Relaxed structures: MgSiO3

In MgSiO3, one O atom in 24 (4-fold site) was replaced by S, As or Se. All runs used one cell of 40 atoms, in which the atoms and the lattice relaxed.

MgSiO3 (Pnma), relaxed in HSE06:
{"group": "Pnma", "cell": {"a": 4.923, "b": 6.888, "c": 4.768}, "sites": [["Mg", "4c", 0.0567, 0.25, 0.4851], ["O", "4c", 0.0338, 0.75, 0.1027], ["O", "8d", 0.2018, 0.553, 0.6969], ["Si", "4a", 0, 0, 0]]}

MgSiO3 (Pnma), relaxed in r2SCAN+D3(BJ):
{"group": "Pnma", "cell": {"a": 4.918, "b": 6.875, "c": 4.757}, "sites": [["Mg", "4c", 0.0581, 0.25, 0.4847], ["O", "4c", 0.0341, 0.75, 0.1038], ["O", "8d", 0.2012, 0.5535, 0.6961], ["Si", "4a", 0, 0, 0]]}

S substituting for O (4-fold site) in MgSiO3 (Pnma), 1 in 24, relaxed in HSE06:
40
Lattice="-4.9248 0 -4.7966 4.9386 0 -4.8109 0 -7.1296 0" pbc="T T T"
O 0.206 -1.782 -9.106
O -0.995 -6.78 -8.169
O -0.995 -3.914 -8.169
Mg 0.065 -5.347 -7.236
Mg -0.271 -1.782 -7.134
O -2.607 -5.347 -6.769
S 2.275 -5.347 -6.513
O 1.015 -3.09 -6.25
O 1.015 -0.475 -6.25
O -1.45 -3.172 -5.79
O 3.544 -3.074 -5.799
O 3.544 -0.491 -5.799
O -1.45 -0.393 -5.79
O -0.234 -5.347 -5.256
Mg -2.739 -1.782 -4.933
Mg 2.203 -1.782 -4.896
Si 0.012 -3.534 -4.809
Si 0.012 -0.031 -4.809
Mg -2.243 -5.347 -4.729
Mg 2.811 -5.347 -4.324
O 0.164 -1.782 -4.306
O -3.442 -6.829 -3.9
O -3.442 -3.866 -3.9
O 1.467 -6.79 -3.842
O 1.467 -3.905 -3.842
O -0.977 -6.814 -3.383
O -0.977 -3.881 -3.383
O -2.282 -1.782 -2.96
O 2.634 -1.782 -2.908
Mg 0.207 -5.347 -2.482
Si -2.452 -3.415 -2.464
Si -2.452 -0.15 -2.464
Si 2.447 -3.514 -2.403
Si 2.447 -0.051 -2.403
Mg -0.229 -1.782 -2.323
O 1.023 -3.169 -1.464
O 1.023 -0.395 -1.464
O -0.114 -5.347 -0.463
Si 0.008 -3.53 -0.025
Si 0.008 -0.034 -0.025

S substituting for O (4-fold site) in MgSiO3 (Pnma), 1 in 24, relaxed in PBEsol:
40
Lattice="-4.9469 0 -4.821 4.9573 0 -4.8318 0 -7.1523 0" pbc="T T T"
O 0.207 -1.788 -9.145
O -0.999 -6.802 -8.201
O -0.999 -3.927 -8.201
Mg 0.084 -5.364 -7.282
Mg -0.279 -1.788 -7.17
O -2.628 -5.364 -6.798
S 2.292 -5.364 -6.539
O 1.014 -3.099 -6.285
O 1.014 -0.477 -6.285
O -1.462 -3.182 -5.812
O 3.552 -3.081 -5.82
O 3.552 -0.495 -5.82
O -1.462 -0.394 -5.812
O -0.236 -5.364 -5.29
Mg -2.751 -1.788 -4.957
Mg 2.208 -1.788 -4.912
Mg -2.251 -5.364 -4.753
Si 0.012 -3.549 -4.835
Si 0.012 -0.028 -4.835
Mg 2.825 -5.364 -4.345
O 0.165 -1.788 -4.327
O -3.458 -6.843 -3.92
O 1.476 -6.809 -3.866
O -3.458 -3.885 -3.92
O 1.476 -3.919 -3.866
O -0.98 -6.831 -3.397
O -0.98 -3.897 -3.397
O -2.289 -1.788 -2.979
O 2.644 -1.788 -2.92
Mg 0.204 -5.364 -2.489
Si -2.465 -3.428 -2.476
Si -2.465 -0.148 -2.476
Si 2.455 -3.528 -2.411
Si 2.455 -0.048 -2.411
Mg -0.231 -1.788 -2.34
O 1.021 -3.179 -1.474
O 1.021 -0.397 -1.474
O -0.12 -5.364 -0.463
Si 0.006 -3.541 -0.024
Si 0.006 -0.035 -0.024

S substituting for O (4-fold site) in MgSiO3 (Pnma), 1 in 24, relaxed in r2SCAN:
40
Lattice="-4.9368 0 -4.8041 4.9493 0 -4.8171 0 -7.1416 0" pbc="T T T"
O 0.208 -1.785 -9.114
O -0.997 -6.79 -8.177
O -0.997 -3.922 -8.177
Mg 0.082 -5.356 -7.256
Mg -0.279 -1.785 -7.144
O -2.619 -5.356 -6.775
S 2.29 -5.356 -6.519
O 1.014 -3.092 -6.262
O 1.014 -0.478 -6.262
O -1.457 -3.174 -5.795
O 3.55 -3.076 -5.803
O 3.55 -0.495 -5.803
O -1.457 -0.396 -5.795
O -0.236 -5.356 -5.273
Mg -2.75 -1.785 -4.94
Mg 2.202 -1.785 -4.902
Si 0.011 -3.54 -4.817
Si 0.011 -0.031 -4.817
Mg -2.243 -5.356 -4.737
Mg 2.819 -5.356 -4.326
O 0.166 -1.785 -4.31
O -3.451 -6.836 -3.907
O 1.472 -6.799 -3.851
O -3.451 -3.876 -3.907
O 1.472 -3.913 -3.851
O -0.979 -6.824 -3.388
O -0.979 -3.889 -3.388
O -2.286 -1.785 -2.966
O 2.64 -1.785 -2.915
Mg 0.211 -5.356 -2.485
Si -2.46 -3.422 -2.468
Si -2.46 -0.149 -2.468
Si 2.451 -3.52 -2.405
Si 2.451 -0.051 -2.405
Mg -0.235 -1.785 -2.327
O 1.023 -3.172 -1.468
O 1.023 -0.399 -1.468
O -0.115 -5.356 -0.463
Si 0.007 -3.536 -0.024
Si 0.007 -0.035 -0.024

S substituting for O (4-fold site) in MgSiO3 (Pnma), 1 in 24, relaxed in r2SCAN+D3(BJ):
40
Lattice="-4.9224 0 -4.7874 4.9331 0 -4.7984 0 -7.1134 0" pbc="T T T"
O 0.206 -1.778 -9.078
O -0.993 -6.764 -8.143
O -0.993 -3.906 -8.143
Mg 0.095 -5.335 -7.239
Mg -0.284 -1.778 -7.117
O -2.615 -5.335 -6.749
S 2.29 -5.335 -6.489
O 1.007 -3.08 -6.243
O 1.007 -0.476 -6.243
O -1.457 -3.162 -5.771
O 3.535 -3.062 -5.779
O 3.535 -0.494 -5.779
O -1.457 -0.395 -5.771
O -0.234 -5.335 -5.26
Mg -2.744 -1.778 -4.924
Mg 2.191 -1.778 -4.882
Si 0.011 -3.528 -4.802
Si 0.011 -0.028 -4.802
Mg -2.232 -5.335 -4.719
Mg 2.813 -5.335 -4.305
O 0.165 -1.778 -4.294
O -3.441 -6.804 -3.893
O -3.441 -3.866 -3.893
O 1.468 -6.771 -3.839
O 1.468 -3.899 -3.839
O -0.975 -6.794 -3.375
O -0.975 -3.876 -3.375
O -2.279 -1.778 -2.96
O 2.63 -1.778 -2.904
Mg 0.21 -5.335 -2.475
Si -2.453 -3.409 -2.46
Si -2.453 -0.148 -2.46
Si 2.442 -3.507 -2.395
Si 2.442 -0.049 -2.395
Mg -0.236 -1.778 -2.32
O 1.016 -3.16 -1.464
O 1.016 -0.397 -1.464
O -0.115 -5.335 -0.46
Si 0.005 -3.522 -0.024
Si 0.005 -0.035 -0.024

As substituting for O (4-fold site) in MgSiO3 (Pnma), 1 in 24, spin-polarized, relaxed in HSE06:
40
Lattice="-4.9565 0 -4.8234 4.9623 0 -4.8293 0 -7.1862 0" pbc="T T T"
O 0.21 -1.797 -9.133
O -1.018 -6.845 -8.212
O -1.018 -3.935 -8.212
Mg 0.113 -5.39 -7.367
Mg -0.279 -1.797 -7.175
O -2.627 -5.39 -6.817
As 2.433 -5.39 -6.377
O 1.003 -3.096 -6.269
O 1.003 -0.497 -6.269
O -1.47 -3.188 -5.827
O 3.595 -3.054 -5.839
O 3.595 -0.539 -5.839
O -1.47 -0.405 -5.827
O -0.186 -5.39 -5.347
Mg -2.774 -1.797 -4.971
Mg 2.22 -1.797 -4.931
Mg -2.239 -5.39 -4.76
Si 0.009 -3.543 -4.846
Si 0.009 -0.05 -4.846
O 0.15 -1.797 -4.325
Mg 2.75 -5.39 -4.107
O -3.507 -6.86 -3.914
O -3.507 -3.919 -3.914
O 1.442 -6.874 -3.817
O 1.442 -3.906 -3.817
O -1.002 -6.859 -3.456
O -1.002 -3.92 -3.456
O -2.316 -1.797 -2.996
O 2.648 -1.797 -2.924
Mg 0.232 -5.39 -2.531
Si -2.493 -3.435 -2.512
Si -2.493 -0.158 -2.512
Si 2.453 -3.503 -2.396
Si 2.453 -0.09 -2.396
Mg -0.236 -1.797 -2.329
O 1.042 -3.172 -1.454
O 1.042 -0.421 -1.454
O -0.083 -5.39 -0.5
Si -0.009 -3.548 -0.037
Si -0.009 -0.045 -0.037

As substituting for O (4-fold site) in MgSiO3 (Pnma), 1 in 24, spin-polarized, relaxed in PBEsol:
40
Lattice="-4.9764 0 -4.8496 4.9808 0 -4.8541 0 -7.2065 0" pbc="T T T"
O 0.214 -1.802 -9.178
O -1.017 -6.865 -8.245
O -1.017 -3.944 -8.245
Mg 0.133 -5.405 -7.41
Mg -0.287 -1.802 -7.215
O -2.646 -5.405 -6.85
As 2.448 -5.405 -6.407
O 1.002 -3.104 -6.31
O 1.002 -0.499 -6.31
O -1.482 -3.199 -5.85
O 3.601 -3.06 -5.861
O 3.601 -0.543 -5.861
O -1.482 -0.405 -5.85
O -0.187 -5.405 -5.379
Mg -2.783 -1.802 -4.997
Si 0.011 -3.557 -4.875
Mg 2.224 -1.802 -4.949
Si 0.011 -0.046 -4.875
Mg -2.247 -5.405 -4.787
O 0.154 -1.802 -4.35
Mg 2.772 -5.405 -4.134
O -3.52 -6.873 -3.941
O -3.52 -3.937 -3.941
O 1.454 -6.892 -3.845
O 1.454 -3.918 -3.845
O -1.002 -6.876 -3.471
O -1.002 -3.934 -3.471
O -2.321 -1.802 -3.016
O 2.659 -1.802 -2.938
Mg 0.225 -5.405 -2.54
Si -2.505 -3.448 -2.525
Si -2.505 -0.155 -2.525
Si 2.46 -3.517 -2.407
Si 2.46 -0.086 -2.407
Mg -0.239 -1.802 -2.35
O 1.037 -3.182 -1.467
O 1.037 -0.422 -1.467
O -0.095 -5.405 -0.499
Si -0.013 -3.555 -0.036
Si -0.013 -0.049 -0.036

As substituting for O (4-fold site) in MgSiO3 (Pnma), 1 in 24, spin-polarized, relaxed in r2SCAN:
40
Lattice="-4.9678 0 -4.831 4.9726 0 -4.8359 0 -7.1984 0" pbc="T T T"
O 0.212 -1.8 -9.141
O -1.018 -6.855 -8.22
O -1.018 -3.943 -8.22
Mg 0.127 -5.399 -7.383
Mg -0.287 -1.8 -7.184
O -2.639 -5.399 -6.824
As 2.44 -5.399 -6.386
O 1.001 -3.099 -6.282
O 1.001 -0.5 -6.282
O -1.477 -3.191 -5.832
O 3.601 -3.057 -5.841
O 3.601 -0.543 -5.841
O -1.477 -0.408 -5.832
O -0.191 -5.399 -5.361
Mg -2.783 -1.8 -4.977
Si 0.008 -3.549 -4.854
Mg 2.219 -1.8 -4.937
Si 0.008 -0.05 -4.854
Mg -2.241 -5.399 -4.771
O 0.152 -1.8 -4.329
Mg 2.761 -5.399 -4.115
O -3.512 -6.87 -3.924
O -3.512 -3.928 -3.924
O 1.449 -6.884 -3.828
O 1.449 -3.914 -3.828
O -1.001 -6.871 -3.458
O -1.001 -3.927 -3.458
O -2.319 -1.8 -3.001
O 2.655 -1.8 -2.931
Mg 0.232 -5.399 -2.533
Si -2.5 -3.443 -2.516
Si -2.5 -0.156 -2.516
Si 2.456 -3.508 -2.4
Si 2.456 -0.091 -2.4
Mg -0.243 -1.8 -2.334
O 1.041 -3.175 -1.459
O 1.041 -0.424 -1.459
O -0.084 -5.399 -0.499
Si -0.01 -3.551 -0.036
Si -0.01 -0.048 -0.036

As substituting for O (4-fold site) in MgSiO3 (Pnma), 1 in 24, spin-polarized, relaxed in r2SCAN+D3(BJ):
40
Lattice="-4.9517 0 -4.8138 4.955 0 -4.8171 0 -7.1704 0" pbc="T T T"
O 0.21 -1.793 -9.106
O -1.013 -6.829 -8.185
O -1.013 -3.926 -8.185
Mg 0.14 -5.378 -7.366
Mg -0.291 -1.793 -7.158
O -2.633 -5.378 -6.797
As 2.433 -5.378 -6.359
O 0.994 -3.087 -6.263
O 0.994 -0.499 -6.263
O -1.476 -3.18 -5.807
O 3.583 -3.043 -5.817
O 3.583 -0.542 -5.817
O -1.476 -0.406 -5.807
O -0.189 -5.378 -5.346
Mg -2.776 -1.793 -4.96
Mg 2.207 -1.793 -4.915
Mg -2.23 -5.378 -4.751
Si 0.008 -3.538 -4.837
Si 0.008 -0.047 -4.837
O 0.152 -1.793 -4.313
Mg 2.757 -5.378 -4.097
O -3.5 -6.84 -3.911
O -3.5 -3.916 -3.911
O 1.446 -6.856 -3.817
O 1.446 -3.9 -3.817
O -0.996 -6.841 -3.443
O -0.996 -3.914 -3.443
O -2.31 -1.793 -2.994
O 2.644 -1.793 -2.919
Mg 0.231 -5.378 -2.522
Si -2.493 -3.429 -2.505
Si -2.493 -0.156 -2.505
Si 2.447 -3.497 -2.389
Si 2.447 -0.088 -2.389
Mg -0.244 -1.793 -2.328
O 1.032 -3.164 -1.456
O 1.032 -0.421 -1.456
O -0.087 -5.378 -0.495
Si -0.012 -3.538 -0.036
Si -0.012 -0.048 -0.036

Se substituting for O (4-fold site) in MgSiO3 (Pnma), 1 in 24, relaxed in HSE06:
40
Lattice="-4.9085 0 -4.8062 4.9382 0 -4.8369 0 -7.242 0" pbc="T T T"
O 0.217 -1.811 -9.152
O -0.969 -6.901 -8.219
O -0.969 -3.962 -8.219
Mg -0.229 -1.811 -7.167
Mg -0.237 -5.432 -7.094
O -2.514 -5.432 -6.809
Se 2.131 -5.432 -6.567
O 1.037 -3.104 -6.25
O 1.037 -0.517 -6.25
O -1.412 -3.209 -5.831
O 3.566 -3.119 -5.83
O 3.566 -0.502 -5.83
O -1.412 -0.412 -5.831
O -0.281 -5.432 -5.153
Mg -2.726 -1.811 -4.943
Mg 2.228 -1.811 -4.949
Si 0.021 -3.554 -4.8
Si 0.021 -0.067 -4.8
Mg -2.314 -5.432 -4.737
Mg 2.828 -5.432 -4.331
O 0.179 -1.811 -4.303
O -3.387 -7.02 -3.966
O -3.387 -3.843 -3.966
O 1.479 -6.9 -3.85
O 1.479 -3.963 -3.85
O -0.951 -6.974 -3.369
O -0.951 -3.889 -3.369
O -2.265 -1.811 -2.959
O 2.649 -1.811 -2.945
Mg 0.218 -5.432 -2.531
Si -2.429 -3.435 -2.49
Si -2.429 -0.186 -2.49
Si 2.451 -3.528 -2.436
Si 2.451 -0.093 -2.436
Mg -0.216 -1.811 -2.315
O 1.042 -3.207 -1.491
O 1.042 -0.414 -1.491
O -0.082 -5.432 -0.49
Si 0.025 -3.573 -0.032
Si 0.025 -0.048 -0.032

Se substituting for O (4-fold site) in MgSiO3 (Pnma), 1 in 24, relaxed in PBEsol:
40
Lattice="-4.9313 0 -4.8311 4.9582 0 -4.8589 0 -7.2613 0" pbc="T T T"
O 0.219 -1.815 -9.194
O -0.972 -6.92 -8.253
O -0.972 -3.972 -8.253
Mg -0.238 -1.815 -7.205
Mg -0.221 -5.446 -7.138
O -2.533 -5.446 -6.839
Se 2.142 -5.446 -6.592
O 1.036 -3.112 -6.287
O 1.036 -0.519 -6.287
O -1.425 -3.217 -5.854
O 3.575 -3.125 -5.853
O 3.575 -0.506 -5.853
O -1.425 -0.414 -5.854
O -0.282 -5.446 -5.185
Mg -2.737 -1.815 -4.969
Mg 2.234 -1.815 -4.966
Mg -2.318 -5.446 -4.757
Si 0.021 -3.568 -4.827
Si 0.021 -0.062 -4.827
Mg 2.847 -5.446 -4.355
O 0.18 -1.815 -4.324
O -3.402 -7.033 -3.989
O -3.402 -3.859 -3.989
O 1.489 -6.915 -3.875
O 1.489 -3.977 -3.875
O -0.954 -6.985 -3.383
O -0.954 -3.907 -3.383
O -2.271 -1.815 -2.979
O 2.659 -1.815 -2.957
Mg 0.218 -5.446 -2.536
Si -2.443 -3.446 -2.503
Si -2.443 -0.185 -2.503
Si 2.459 -3.542 -2.445
Si 2.459 -0.088 -2.445
Mg -0.218 -1.815 -2.331
O 1.039 -3.218 -1.502
O 1.039 -0.413 -1.502
O -0.091 -5.446 -0.49
Si 0.023 -3.583 -0.032
Si 0.023 -0.048 -0.032

Se substituting for O (4-fold site) in MgSiO3 (Pnma), 1 in 24, relaxed in r2SCAN:
40
Lattice="-4.918 0 -4.8131 4.9485 0 -4.8445 0 -7.2579 0" pbc="T T T"
O 0.22 -1.814 -9.162
O -0.966 -6.914 -8.228
O -0.966 -3.972 -8.228
Mg -0.234 -1.814 -7.178
Mg -0.236 -5.443 -7.102
O -2.52 -5.443 -6.815
Se 2.137 -5.443 -6.578
O 1.038 -3.108 -6.262
O 1.038 -0.521 -6.262
O -1.417 -3.212 -5.838
O 3.572 -3.123 -5.835
O 3.572 -0.506 -5.835
O -1.417 -0.417 -5.838
O -0.285 -5.443 -5.161
Mg 2.229 -1.814 -4.958
Mg -2.733 -1.814 -4.949
Si 0.021 -3.561 -4.806
Si 0.021 -0.068 -4.806
Mg -2.317 -5.443 -4.743
Mg 2.839 -5.443 -4.341
O 0.182 -1.814 -4.306
O -3.391 -7.037 -3.976
O -3.391 -3.85 -3.976
O 1.486 -6.913 -3.86
O 1.486 -3.974 -3.86
O -0.95 -6.99 -3.371
O -0.95 -3.897 -3.371
O -2.268 -1.814 -2.963
O 2.656 -1.814 -2.954
Mg 0.227 -5.443 -2.536
Si -2.436 -3.443 -2.494
Si -2.436 -0.186 -2.494
Si 2.455 -3.533 -2.44
Si 2.455 -0.096 -2.44
Mg -0.222 -1.814 -2.318
O 1.043 -3.211 -1.497
O 1.043 -0.418 -1.497
O -0.082 -5.443 -0.492
Si 0.024 -3.58 -0.031
Si 0.024 -0.049 -0.031

Se substituting for O (4-fold site) in MgSiO3 (Pnma), 1 in 24, relaxed in r2SCAN+D3(BJ):
40
Lattice="-4.9031 0 -4.7967 4.9326 0 -4.8271 0 -7.2273 0" pbc="T T T"
O 0.219 -1.807 -9.129
O -0.962 -6.886 -8.196
O -0.962 -3.955 -8.196
Mg -0.24 -1.807 -7.154
Mg -0.217 -5.421 -7.086
O -2.516 -5.421 -6.79
Se 2.14 -5.421 -6.549
O 1.03 -3.096 -6.245
O 1.03 -0.518 -6.245
O -1.416 -3.199 -5.814
O 3.556 -3.109 -5.812
O 3.556 -0.505 -5.812
O -1.416 -0.415 -5.814
O -0.281 -5.421 -5.149
Mg -2.727 -1.807 -4.935
Mg 2.219 -1.807 -4.938
Si 0.021 -3.548 -4.792
Si 0.021 -0.065 -4.792
Mg -2.302 -5.421 -4.723
Mg 2.833 -5.421 -4.321
O 0.182 -1.807 -4.291
O -3.381 -7.002 -3.962
O -3.381 -3.839 -3.962
O 1.482 -6.883 -3.849
O 1.482 -3.958 -3.849
O -0.946 -6.956 -3.359
O -0.946 -3.885 -3.359
O -2.26 -1.807 -2.959
O 2.646 -1.807 -2.943
Mg 0.226 -5.421 -2.525
Si -2.43 -3.428 -2.487
Si -2.43 -0.185 -2.487
Si 2.447 -3.522 -2.43
Si 2.447 -0.092 -2.43
Mg -0.223 -1.807 -2.311
O 1.035 -3.2 -1.493
O 1.035 -0.414 -1.493
O -0.085 -5.421 -0.488
Si 0.023 -3.566 -0.031
Si 0.023 -0.048 -0.031
